Computed properties of In3Se2S (Cm)

The starting structure is that of InSe (R3m), with 1/3 of the Se replaced by S in one ordered arrangement.

How was it computed?
Structure relaxed by PBE+D3(BJ) in the program VASP. Also run on that structure: the hybrid PBE0@PBE (GPAW). Relaxed separately: the machine-learned potential PET-OMat-S+D3(BJ).

Computing times, on virtual CPUs of a shared server
Method | k-points | One run
PBE+D3(BJ) (VASP) | 7×7×7 | not given
PBE0@PBE (GPAW) | 4×4×4 | 65 min on 8 CPUs
PET-OMat-S+D3(BJ) | n/a | under 1 s on 1 CPU
One run is the wall time to compute the 12-atom cell from scratch, at fixed geometry with those k-points, plus any analysis of its bands, orbitals and charges, which differs between methods.

The formation energy's elemental references include the S8 molecule.

What does the calculation predict?
Property | PBE+D3(BJ) | PBE0@PBE | PET-OMat-S+D3(BJ)
Band gap (eV) | 0.44 | 1.65 | n/a
Formation energy (eV/atom) | −0.511 | n/a | −0.526
Volume per atom (Å³) | 28.31 | n/a | 28.28
Bulk modulus (GPa) | n/a | n/a | 28

In PBE+D3(BJ) the gap is direct; the valence edge is mainly Se p and S p.

What is known of its stability?
At 0 K, PET-OMat-S+D3(BJ) finds no imaginary vibration in a supercell of 24 atoms.

Where are the atoms?
{"space_group": "Cm (No. 8)", "abc_angstrom": [16.626, 3.986, 12.388], "angles": [90, 124.15, 90], "sites": [["S", "2a", 0.8987, 0, 0.2738], ["S", "2a", 0.8398, 0, 0.542], ["Se", "2a", 0.1868, 0, 0.2099], ["Se", "2a", 0.5527, 0, 0.6056], ["Se", "2a", 0.5139, 0, 0.8695], ["Se", "2a", 0.2263, 0, 0.945], ["In", "2a", 0.8532, 0, 0.0408], ["In", "2a", 0.0036, 0, 0.003], ["In", "2a", 0.5144, 0, 0.367], ["In", "2a", 0.6686, 0, 0.3361], ["In", "2a", 0.1803, 0, 0.7015], ["In", "2a", 0.331, 0, 0.6636]]}